Tl2V4O9 (C2/m)

The starting structure is that of Tl2Ti4O9 (C2/m), with Ti replaced by V.

Method
VASP relaxed the atoms and the lattice in PBE+U, with PBE PAW potentials (O, V_pv, Tl_d), a 520 eV cutoff, Gaussian smearing of 0.05 eV, U = 3.25 eV on V d and 6×6×2 k-points along the computed cell's own vectors. r2SCAN was run once at that geometry, with no U, from the same starting spins. The spins are collinear and spin–orbit coupling is left out, so no moment has an orbital part. An atom's moment is the part within a sphere round it, so the atoms' moments needn't add up to the cell's. In a test, such moments on V to Ni lay typically 0.2 to 0.4 μB from measured ordered moments. In a test, a search of spin orders like the one below ended with antiparallel spins for three in four known antiferromagnets, and with parallel ones for seven in eight ferromagnets.

Computing times, on virtual CPUs of a shared server
Method | k-points | Work | Runs | Total CPU time
PBE+U (VASP) | 6×6×2 | 1 cell of 30 atoms, relaxed | 7 | 13 h
r2SCAN (VASP) | 6×6×2 | 1 cell of 30 atoms, fixed geometry | 1 | 3.6 h
A total includes any relaxation, mostly from another method's geometry, and further runs for band edges, spin states, other properties or references, whose cells and meshes can differ.

The PBE+U formation energy is against the pure elements, each relaxed by the same method but with no U on V. It includes the fitted corrections of Wang et al. (2021) that the Materials Project uses: −0.687 eV for each O and −1.700 eV for each V. In a test on known compounds, such values lay typically 0.05 eV per atom from measured enthalpies, and over 0.18 in one case of ten. It doesn't show whether the crystal is stable against other compounds.

Results
Net spin moment of the 30-atom cell: PBE+U gives 8.00 μB, r2SCAN gives 8.01 μB
Formation energy: PBE+U gives −2.189 eV/atom
Volume: PBE+U gives 14.25 Å³ per atom

In PBE+U the state given has parallel spins, and a gap at the computed k-points. Its spins started with sizes of 3 μB on V. The crystal was first relaxed from a start with parallel spins, and two other patterns of signs were then tried at that geometry. The first state is the one given. The nearest other had antiparallel spins that cancel, and lay 5 meV per atom of V above it. So small a difference leaves the true order open. The relaxation kept the symmetry of the atoms and their starting spins. Any distortions of under 0.02 Å were then averaged out.

Structure
The crystal is monoclinic, C2/m (No. 12), with a = 19.470 Å, b = 3.890 Å, c = 11.903 Å, β = 108.5°. These and the sites are of the conventional cell, and the computed one has 30 atoms.

Element | Site | Position | Spin moment in PBE+U (μB) | Spin moment in r2SCAN (μB)
O | 4i | 0.7722, 0, 0.1997 | 0.00 | 0.00
O | 4i | 0.3052, 0, 0.3583 | −0.02 | −0.02
O | 4i | 0.3452, 0, 0.1458 | −0.02 | −0.02
O | 4i | 0.2668, 0, 0.5773 | −0.02 | −0.02
O | 4i | 0.0899, 0, 0.6711 | −0.08 | −0.09
O | 4i | 0.0447, 0, 0.8712 | −0.10 | −0.12
O | 4i | 0.1264, 0, 0.4536 | 0.02 | 0.03
O | 4i | 0.1661, 0, 0.2406 | −0.07 | −0.08
O | 4i | 0.1869, 0, 0.0271 | −0.09 | −0.10
V | 4i | 0.2518, 0, 0.1673 | 1.10 | 1.13
V | 4i | 0.1660, 0, 0.6243 | 1.07 | 1.06
V | 4i | 0.1276, 0, 0.8550 | 1.03 | 0.96
V | 4i | 0.2083, 0, 0.3951 | 1.04 | 1.06
Tl | 4i | 0.5901, 0, 0.0857 | 0.00 | 0.00
Tl | 4i | 0.5322, 0, 0.3549 | 0.00 | 0.00